Sn2Cd3S2Se3 (R3m)

Sn2Cd3S2Se3 was modelled from Sn2Ge3S2Se3 (R3m; itself made from GeSe by substitution) by replacing Ge by Cd.

Method
Structure relaxed by r2SCAN in the program VASP. Relaxed separately: PBEsol (VASP) and the machine-learned potential PET-OMat-S.

Computing times, on virtual CPUs of a shared Intel Xeon server
Method | k-points | One run
r2SCAN (VASP) | 9×9×9 | 4.9 min on 12 CPUs
PBEsol (VASP) | 9×9×9 | 3.7 min on 4 CPUs
PET-OMat-S | n/a | under 1 s on 1 CPU
One run is the wall time to compute the 10-atom cell from scratch, at fixed geometry with those k-points, plus any analysis of its bands, orbitals and charges, which differs between methods.

The formation energy's elemental references include the S8 molecule. The density of states is a broadened average over interpolated bands, and can be 20% or more from the value at the Fermi level itself.

Structure
data_Sn2Cd3S2Se3
_symmetry_space_group_name_H-M 'R3m'
_symmetry_Int_Tables_number 160
_cell_length_a 4.056
_cell_length_b 4.056
_cell_length_c 49.675
_cell_angle_alpha 90
_cell_angle_beta 90
_cell_angle_gamma 120
loop_
_atom_site_label
_atom_site_fract_x
_atom_site_fract_y
_atom_site_fract_z
S1 0 0 0.7053
S2 0 0 0.4984
Cd1 0 0 0.402
Cd2 0 0 0.8005
Cd3 0 0 0.1946
Se1 0 0 0.1014
Se2 0 0 0.8945
Se3 0 0 0.3013
Sn1 0 0 0.0045
Sn2 0 0 0.5975

Properties
Method | Formation energy (eV/atom) | Volume per atom (Å³) | Density of states at E_F (states/eV per atom)
r2SCAN | −0.556 | 23.59 | 0.04
PBEsol | −0.473 | 22.83 | 0.09
PET-OMat-S | −0.457 | 24.16 | n/a

It has no band gap in r2SCAN.

Stability
At 0 K, PET-OMat-S finds a vibration that is very soft or unstable.